Relaxed structures: ScZrZn2

Films of ScZrZn2 with (010) faces were cut to different thicknesses. Each has the bulk's composition, and bare surfaces. Indices refer to the conventional cell of the ordered crystal (Cmcm). On the cubic axes of the simpler crystal in which Sc and Zr aren't told apart, (010) is of the type {110}. The in-plane lattice was held at the bulk's, and all atoms relaxed.

ScZrZn2 (Cmcm), relaxed in PBEsol:
{"group": "Cmcm", "cell": {"a": 6.608, "b": 9.318, "c": 4.645}, "sites": [["Sc", "4c", 0, 0.1247, 0.75], ["Zn", "8g", 0.2455, 0.126, 0.25], ["Zr", "4c", 0, 0.3761, 0.25]]}

ScZrZn2 (Cmcm), relaxed in r2SCAN+D3(BJ)-ATM:
{"group": "Cmcm", "cell": {"a": 6.648, "b": 9.358, "c": 4.668}, "sites": [["Sc", "4c", 0, 0.1242, 0.75], ["Zn", "8g", 0.2462, 0.1259, 0.25], ["Zr", "4c", 0, 0.3755, 0.25]]}

The (010) surface of ScZrZn2 (Cmcm), 4.7 Å film, relaxed in r2SCAN:
8
Lattice="4.6884 0 0 0 6.6768 0 0 0 15.3494" pbc="T T F"
Sc 1.172 0 6.119
Zn 3.516 2.044 6.333
Zn 3.516 4.632 6.333
Zr 1.172 3.338 7.26
Zr 3.516 0 8.09
Zn 1.172 1.294 9.017
Zn 1.172 5.383 9.017
Sc 3.516 3.338 9.23

The (010) surface of ScZrZn2 (Cmcm), 4.7 Å film, relaxed in PBEsol:
8
Lattice="4.6447 0 0 0 6.6082 0 0 0 15.3494" pbc="T T F"
Sc 1.161 0 6.162
Zn 3.484 2.016 6.342
Zn 3.484 4.592 6.342
Zr 1.161 3.304 7.252
Zr 3.484 0 8.097
Zn 1.161 1.288 9.008
Zn 1.161 5.32 9.008
Sc 3.484 3.304 9.188

The (010) surface of ScZrZn2 (Cmcm), 4.7 Å film, relaxed in r2SCAN+D3(BJ)-ATM:
8
Lattice="4.668 0 0 0 6.6477 0 0 0 15.3494" pbc="T T F"
Sc 1.167 0 6.11
Zn 3.501 2.034 6.324
Zn 3.501 4.614 6.324
Zr 1.167 3.324 7.259
Zr 3.501 0 8.09
Zn 1.167 1.29 9.026
Zn 1.167 5.358 9.026
Sc 3.501 3.324 9.24

The (010) surface of ScZrZn2 (Cmcm), 9.3 Å film, relaxed in r2SCAN:
16
Lattice="4.6884 0 0 0 6.6768 0 0 0 20.0087" pbc="T T F"
Sc 1.172 0 6.334
Zn 3.516 1.799 6.521
Zn 3.516 4.878 6.521
Zr 1.172 3.338 6.651
Zr 3.516 0 8.772
Zn 1.172 1.59 8.834
Zn 1.172 5.087 8.834
Sc 3.516 3.338 8.947
Sc 1.172 3.338 11.062
Zr 1.172 0 11.236
Zn 3.516 1.59 11.175
Zn 3.516 5.087 11.175
Zr 3.516 3.338 13.358
Zn 1.172 1.799 13.488
Zn 1.172 4.878 13.488
Sc 3.516 0 13.675

The (010) surface of ScZrZn2 (Cmcm), 9.3 Å film, relaxed in PBEsol:
16
Lattice="4.6447 0 0 0 6.6082 0 0 0 20.0087" pbc="T T F"
Sc 1.161 0 6.4
Zn 3.484 1.766 6.552
Zn 3.484 4.842 6.552
Zr 1.161 3.304 6.652
Zr 3.484 0 8.807
Zn 1.161 1.599 8.838
Zn 1.161 5.009 8.838
Sc 3.484 3.304 8.936
Sc 1.161 3.304 11.072
Zr 1.161 0 11.201
Zn 3.484 1.599 11.171
Zn 3.484 5.009 11.171
Zr 3.484 3.304 13.357
Zn 1.161 1.766 13.457
Zn 1.161 4.842 13.457
Sc 3.484 0 13.609

The (010) surface of ScZrZn2 (Cmcm), 9.3 Å film, relaxed in r2SCAN+D3(BJ)-ATM:
16
Lattice="4.668 0 0 0 6.6477 0 0 0 20.0087" pbc="T T F"
Sc 1.167 0 6.339
Zn 3.501 1.785 6.534
Zn 3.501 4.863 6.534
Zr 1.167 3.324 6.646
Zr 3.501 0 8.784
Zn 1.167 1.589 8.831
Zn 1.167 5.059 8.831
Sc 3.501 3.324 8.949
Sc 1.167 3.324 11.06
Zr 1.167 0 11.225
Zn 3.501 1.589 11.177
Zn 3.501 5.059 11.177
Zr 3.501 3.324 13.363
Zn 1.167 1.785 13.474
Zn 1.167 4.863 13.474
Sc 3.501 0 13.669

The (010) surface of ScZrZn2 (Cmcm), 14.0 Å film, relaxed in r2SCAN:
24
Lattice="4.6884 0 0 0 6.6768 0 0 0 24.668" pbc="T T F"
Sc 1.172 0 6.37
Zn 3.516 1.783 6.519
Zn 3.516 4.894 6.519
Zr 1.172 3.338 6.556
Zr 3.516 0 8.8
Zn 1.172 1.656 8.803
Zn 1.172 5.021 8.803
Sc 3.516 3.338 8.906
Sc 1.172 3.338 11.134
Zr 1.172 0 11.156
Zn 3.516 1.664 11.184
Zn 3.516 5.013 11.184
Sc 3.516 0 13.534
Zn 1.172 1.674 13.484
Zr 3.516 3.338 13.512
Zn 1.172 5.002 13.484
Sc 1.172 0 15.762
Zn 3.516 1.683 15.865
Zr 1.172 3.338 15.868
Zn 3.516 4.994 15.865
Zr 3.516 0 18.112
Zn 1.172 1.555 18.149
Zn 1.172 5.121 18.149
Sc 3.516 3.338 18.298

The (010) surface of ScZrZn2 (Cmcm), 14.0 Å film, relaxed in PBEsol:
24
Lattice="4.6447 0 0 0 6.6082 0 0 0 24.668" pbc="T T F"
Sc 1.161 0 6.458
Zn 3.484 1.754 6.572
Zr 1.161 3.304 6.591
Zn 3.484 4.854 6.572
Zr 3.484 0 8.842
Zn 1.161 1.657 8.832
Zn 1.161 4.951 8.832
Sc 3.484 3.304 8.927
Zr 1.161 0 11.148
Zn 3.484 1.66 11.198
Sc 1.161 3.304 11.156
Zn 3.484 4.948 11.198
Sc 3.484 0 13.512
Zn 1.161 1.644 13.47
Zr 3.484 3.304 13.52
Zn 1.161 4.964 13.47
Sc 1.161 0 15.741
Zn 3.484 1.647 15.836
Zr 1.161 3.304 15.826
Zn 3.484 4.961 15.836
Zr 3.484 0 18.077
Zn 1.161 1.55 18.096
Zn 1.161 5.058 18.096
Sc 3.484 3.304 18.21

The (010) surface of ScZrZn2 (Cmcm), 14.0 Å film, relaxed in r2SCAN+D3(BJ)-ATM:
24
Lattice="4.668 0 0 0 6.6477 0 0 0 24.668" pbc="T T F"
Sc 1.167 0 6.385
Zn 3.501 1.771 6.542
Zn 3.501 4.876 6.542
Zr 1.167 3.324 6.562
Zr 3.501 0 8.815
Zn 1.167 1.652 8.81
Zn 1.167 4.996 8.81
Sc 3.501 3.324 8.92
Sc 1.167 3.324 11.138
Zr 1.167 0 11.157
Zn 3.501 1.658 11.191
Zn 3.501 4.989 11.191
Sc 3.501 0 13.53
Zn 1.167 1.665 13.477
Zr 3.501 3.324 13.511
Zn 1.167 4.982 13.477
Sc 1.167 0 15.748
Zn 3.501 1.672 15.858
Zr 1.167 3.324 15.853
Zn 3.501 4.976 15.858
Zr 3.501 0 18.106
Zn 1.167 1.553 18.126
Zn 1.167 5.095 18.126
Sc 3.501 3.324 18.283
